Relaxed structures: Sn3Zr2SSe9

A uniaxial stress strained Sn3Zr2SSe9 along [11-20]. Positive strain is tensile. The atoms and the rest of the lattice relaxed, so that the only stress is the imposed one.

Sn3Zr2SSe9 (P3m1), relaxed in HSE06+D3 (VASP):
{"group": "P3m1", "cell": {"a": 3.781, "c": 31.497}, "sites": [["S", "1b", "1/3", "2/3", 0.0484], ["Se", "1b", "1/3", "2/3", 0.2467], ["Se", "1b", "1/3", "2/3", 0.448], ["Se", "1b", "1/3", "2/3", 0.6506], ["Se", "1b", "1/3", "2/3", 0.8518], ["Se", "1c", "2/3", "1/3", 0.1475], ["Se", "1c", "2/3", "1/3", 0.3482], ["Se", "1c", "2/3", "1/3", 0.5507], ["Se", "1c", "2/3", "1/3", 0.7526], ["Se", "1c", "2/3", "1/3", 0.9539], ["Sn", "1a", 0, 0, 0.0036], ["Sn", "1a", 0, 0, 0.398], ["Sn", "1a", 0, 0, 0.6007], ["Zr", "1a", 0, 0, 0.197], ["Zr", "1a", 0, 0, 0.8022]]}

Sn3Zr2SSe9 (P3m1), -1.5% uniaxial strain along [11-20], relaxed in HSE06+D3 (VASP):
{"group": "Cm", "cell": {"a": 6.57, "b": 3.724, "c": 31.603, "beta": 90.14}, "sites": [["S", "2a", 0.1658, 0.5, 0.9516], ["Se", "2a", 0.1665, 0.5, 0.3492], ["Se", "2a", 0.1668, 0.5, 0.5519], ["Se", "2a", 0.1672, 0.5, 0.7531], ["Se", "2a", 0.1677, 0.5, 0.148], ["Se", "2a", 0.3323, 0, 0.8527], ["Se", "2a", 0.3328, 0, 0.2476], ["Se", "2a", 0.3333, 0, 0.4492], ["Se", "2a", 0.3335, 0, 0.6519], ["Se", "2a", 0.3338, 0, 0.0463], ["Sn", "2a", 0.0002, 0, 0.6019], ["Sn", "2a", 0.0003, 0, 0.9965], ["Sn", "2a", 0.4999, 0.5, 0.3992], ["Zr", "2a", 0.0002, 0, 0.1978], ["Zr", "2a", 0.4998, 0.5, 0.8029]]}

Sn3Zr2SSe9 (P3m1), -1.5% uniaxial strain along [11-20], relaxed in rev-vdW-DF2 (VASP):
{"group": "Cm", "cell": {"a": 6.617, "b": 3.751, "c": 30.636, "beta": 90.23}, "sites": [["S", "2a", 0.166, 0.5, 0.9485], ["Se", "2a", 0.1666, 0.5, 0.5489], ["Se", "2a", 0.1668, 0.5, 0.3462], ["Se", "2a", 0.1669, 0.5, 0.7515], ["Se", "2a", 0.1674, 0.5, 0.1458], ["Se", "2a", 0.3325, 0, 0.855], ["Se", "2a", 0.3331, 0, 0.2494], ["Se", "2a", 0.3332, 0, 0.6549], ["Se", "2a", 0.3334, 0, 0.4522], ["Se", "2a", 0.3338, 0, 0.049], ["Sn", "2a", 0.0001, 0, 0.3992], ["Sn", "2a", 0.0003, 0, 0.9962], ["Sn", "2a", 0.4999, 0.5, 0.602], ["Zr", "2a", 0.0003, 0, 0.1977], ["Zr", "2a", 0.4997, 0.5, 0.8033]]}

Sn3Zr2SSe9 (P3m1), -1.5% uniaxial strain along [11-20], relaxed in r2SCAN+D3(BJ) (VASP):
{"group": "Cm", "cell": {"a": 6.594, "b": 3.738, "c": 30.932, "beta": 90.19}, "sites": [["S", "2a", 0.1659, 0.5, 0.9501], ["Se", "2a", 0.1666, 0.5, 0.3475], ["Se", "2a", 0.1666, 0.5, 0.5507], ["Se", "2a", 0.167, 0.5, 0.7524], ["Se", "2a", 0.1675, 0.5, 0.1467], ["Se", "2a", 0.3324, 0, 0.8542], ["Se", "2a", 0.3329, 0, 0.2485], ["Se", "2a", 0.3334, 0, 0.4504], ["Se", "2a", 0.3335, 0, 0.6535], ["Se", "2a", 0.3339, 0, 0.0476], ["Sn", "2a", 0, 0, 0.6021], ["Sn", "2a", 0, 0, 0.3989], ["Sn", "2a", 0.0004, 0, 0.9964], ["Zr", "2a", 0.0002, 0, 0.1976], ["Zr", "2a", 0.4997, 0.5, 0.8034]]}

Sn3Zr2SSe9 (P3m1), +1.5% uniaxial strain along [11-20], relaxed in HSE06+D3 (VASP):
{"group": "Cm", "cell": {"a": 6.527, "b": 3.838, "c": 31.388, "beta": 90.12}, "sites": [["S", "2a", 0.3322, 0, 0.9518], ["Se", "2a", 0.165, 0.5, 0.8523], ["Se", "2a", 0.1666, 0.5, 0.2474], ["Se", "2a", 0.1667, 0.5, 0.4493], ["Se", "2a", 0.167, 0.5, 0.6515], ["Se", "2a", 0.1672, 0.5, 0.0461], ["Se", "2a", 0.3331, 0, 0.3496], ["Se", "2a", 0.3334, 0, 0.5518], ["Se", "2a", 0.3334, 0, 0.7533], ["Se", "2a", 0.335, 0, 0.1484], ["Sn", "2a", 0.0002, 0, 0.9965], ["Sn", "2a", 0.0002, 0, 0.6017], ["Sn", "2a", 0.4999, 0.5, 0.3995], ["Zr", "2a", 0.0008, 0, 0.1979], ["Zr", "2a", 0.4993, 0.5, 0.8028]]}

Sn3Zr2SSe9 (P3m1), +1.5% uniaxial strain along [11-20], relaxed in rev-vdW-DF2 (VASP):
{"group": "Cm", "cell": {"a": 6.573, "b": 3.865, "c": 30.367, "beta": 90.2}, "sites": [["S", "2a", 0.3326, 0, 0.9485], ["Se", "2a", 0.1657, 0.5, 0.8548], ["Se", "2a", 0.1663, 0.5, 0.2493], ["Se", "2a", 0.1666, 0.5, 0.4526], ["Se", "2a", 0.1668, 0.5, 0.6546], ["Se", "2a", 0.1671, 0.5, 0.0489], ["Se", "2a", 0.3332, 0, 0.3466], ["Se", "2a", 0.3334, 0, 0.5485], ["Se", "2a", 0.3337, 0, 0.7517], ["Se", "2a", 0.3343, 0, 0.1461], ["Sn", "2a", 0.0001, 0, 0.6016], ["Sn", "2a", 0.0003, 0, 0.9962], ["Sn", "2a", 0.5, 0.5, 0.3996], ["Zr", "2a", 0.0003, 0, 0.1977], ["Zr", "2a", 0.4997, 0.5, 0.8033]]}

Sn3Zr2SSe9 (P3m1), +1.5% uniaxial strain along [11-20], relaxed in r2SCAN+D3(BJ) (VASP):
{"group": "Cm", "cell": {"a": 6.55, "b": 3.851, "c": 30.692, "beta": 90.17}, "sites": [["S", "2a", 0.3324, 0, 0.9501], ["Se", "2a", 0.1652, 0.5, 0.8538], ["Se", "2a", 0.1666, 0.5, 0.2484], ["Se", "2a", 0.1669, 0.5, 0.4507], ["Se", "2a", 0.1669, 0.5, 0.6533], ["Se", "2a", 0.1673, 0.5, 0.0473], ["Se", "2a", 0.3332, 0, 0.3479], ["Se", "2a", 0.3332, 0, 0.5505], ["Se", "2a", 0.3333, 0, 0.7525], ["Se", "2a", 0.3346, 0, 0.1471], ["Sn", "2a", 0, 0, 0.6019], ["Sn", "2a", 0.0001, 0, 0.3993], ["Sn", "2a", 0.0003, 0, 0.9962], ["Zr", "2a", 0.0006, 0, 0.1978], ["Zr", "2a", 0.4995, 0.5, 0.8032]]}

Sn3Zr2SSe9 (P3m1), +3% uniaxial strain along [11-20], relaxed in HSE06+D3 (VASP):
{"group": "Cm", "cell": {"a": 6.503, "b": 3.894, "c": 31.267, "beta": 90.17}, "sites": [["S", "2a", 0.3313, 0, 0.9521], ["Se", "2a", 0.1643, 0.5, 0.2471], ["Se", "2a", 0.1651, 0.5, 0.8525], ["Se", "2a", 0.1663, 0.5, 0.449], ["Se", "2a", 0.1677, 0.5, 0.0463], ["Se", "2a", 0.1678, 0.5, 0.6514], ["Se", "2a", 0.3323, 0, 0.3493], ["Se", "2a", 0.3338, 0, 0.5518], ["Se", "2a", 0.335, 0, 0.1484], ["Se", "2a", 0.3358, 0, 0.7537], ["Sn", "2a", 0.0005, 0, 0.9968], ["Sn", "2a", 0.0008, 0, 0.6016], ["Sn", "2a", 0.4993, 0.5, 0.3992], ["Zr", "2a", 0.0005, 0, 0.8032], ["Zr", "2a", 0.4996, 0.5, 0.1977]]}

Sn3Zr2SSe9 (P3m1), +3% uniaxial strain along [11-20], relaxed in rev-vdW-DF2 (VASP):
{"group": "Cm", "cell": {"a": 6.551, "b": 3.922, "c": 30.224, "beta": 90.35}, "sites": [["S", "2a", 0.3318, 0, 0.9485], ["Se", "2a", 0.1645, 0.5, 0.8546], ["Se", "2a", 0.1659, 0.5, 0.2493], ["Se", "2a", 0.1664, 0.5, 0.4529], ["Se", "2a", 0.1671, 0.5, 0.6543], ["Se", "2a", 0.1677, 0.5, 0.0488], ["Se", "2a", 0.3329, 0, 0.3468], ["Se", "2a", 0.3336, 0, 0.5482], ["Se", "2a", 0.3341, 0, 0.7517], ["Se", "2a", 0.3355, 0, 0.1463], ["Sn", "2a", 0.0003, 0, 0.6014], ["Sn", "2a", 0.0006, 0, 0.9961], ["Sn", "2a", 0.4997, 0.5, 0.3999], ["Zr", "2a", 0.0007, 0, 0.1978], ["Zr", "2a", 0.4994, 0.5, 0.8032]]}

Sn3Zr2SSe9 (P3m1), +3% uniaxial strain along [11-20], relaxed in r2SCAN+D3(BJ) (VASP):
{"group": "Cm", "cell": {"a": 6.527, "b": 3.908, "c": 30.571, "beta": 90.3}, "sites": [["S", "2a", 0.3315, 0, 0.9501], ["Se", "2a", 0.1648, 0.5, 0.8538], ["Se", "2a", 0.1654, 0.5, 0.2482], ["Se", "2a", 0.1663, 0.5, 0.4507], ["Se", "2a", 0.1679, 0.5, 0.6532], ["Se", "2a", 0.1679, 0.5, 0.0473], ["Se", "2a", 0.3322, 0, 0.348], ["Se", "2a", 0.3337, 0, 0.5505], ["Se", "2a", 0.3346, 0, 0.7528], ["Se", "2a", 0.3351, 0, 0.1471], ["Sn", "2a", 0.0006, 0, 0.9962], ["Sn", "2a", 0.0008, 0, 0.6019], ["Sn", "2a", 0.4993, 0.5, 0.3993], ["Zr", "2a", 0.0002, 0, 0.1977], ["Zr", "2a", 0.4997, 0.5, 0.8033]]}

Sn3Zr2SSe9 (P3m1), +3% uniaxial strain along [11-20], other dimensions held, relaxed in HSE06+D3 (VASP):
{"group": "Cm", "cell": {"a": 6.549, "b": 3.894, "c": 31.496, "beta": 90.0}, "sites": [["S", "2a", 0.332, 0, 0.0476], ["Se", "2a", 0.1631, 0.5, 0.1484], ["Se", "2a", 0.1655, 0.5, 0.7532], ["Se", "2a", 0.1665, 0.5, 0.551], ["Se", "2a", 0.167, 0.5, 0.3492], ["Se", "2a", 0.1673, 0.5, 0.9544], ["Se", "2a", 0.3334, 0, 0.6497], ["Se", "2a", 0.3339, 0, 0.4479], ["Se", "2a", 0.3341, 0, 0.2461], ["Se", "2a", 0.3365, 0, 0.8509], ["Sn", "2a", 0, 0, 0.6004], ["Sn", "2a", 0.0004, 0, 0.3985], ["Sn", "2a", 0.0005, 0, 0.0035], ["Zr", "2a", 0.0011, 0, 0.802], ["Zr", "2a", 0.4987, 0.5, 0.1972]]}

Sn3Zr2SSe9 (P3m1), +3% uniaxial strain along [11-20], other dimensions held, relaxed in rev-vdW-DF2 (VASP):
{"group": "Cm", "cell": {"a": 6.595, "b": 3.922, "c": 30.505, "beta": 90.0}, "sites": [["S", "2a", 0.3327, 0, 0.0509], ["Se", "2a", 0.1641, 0.5, 0.1459], ["Se", "2a", 0.1648, 0.5, 0.7514], ["Se", "2a", 0.1657, 0.5, 0.5477], ["Se", "2a", 0.1661, 0.5, 0.3461], ["Se", "2a", 0.1667, 0.5, 0.9516], ["Se", "2a", 0.3338, 0, 0.6527], ["Se", "2a", 0.3343, 0, 0.4511], ["Se", "2a", 0.3353, 0, 0.2477], ["Se", "2a", 0.336, 0, 0.8532], ["Sn", "2a", 0.0002, 0, 0.3986], ["Sn", "2a", 0.0006, 0, 0.0038], ["Sn", "2a", 0.4998, 0.5, 0.6002], ["Zr", "2a", 0.0004, 0, 0.8023], ["Zr", "2a", 0.4996, 0.5, 0.1967]]}

Sn3Zr2SSe9 (P3m1), +3% uniaxial strain along [11-20], other dimensions held, relaxed in r2SCAN+D3(BJ) (VASP):
{"group": "Cm", "cell": {"a": 6.572, "b": 3.908, "c": 30.817, "beta": 90.0}, "sites": [["S", "2a", 0.3323, 0, 0.0494], ["Se", "2a", 0.1641, 0.5, 0.1469], ["Se", "2a", 0.1652, 0.5, 0.7523], ["Se", "2a", 0.1659, 0.5, 0.5498], ["Se", "2a", 0.1666, 0.5, 0.3474], ["Se", "2a", 0.1668, 0.5, 0.9531], ["Se", "2a", 0.3334, 0, 0.6515], ["Se", "2a", 0.334, 0, 0.4491], ["Se", "2a", 0.3351, 0, 0.2468], ["Se", "2a", 0.3362, 0, 0.8522], ["Sn", "2a", 0.0003, 0, 0.3982], ["Sn", "2a", 0.0004, 0, 0.0037], ["Sn", "2a", 0.4997, 0.5, 0.6006], ["Zr", "2a", 0.0007, 0, 0.8022], ["Zr", "2a", 0.4993, 0.5, 0.1968]]}
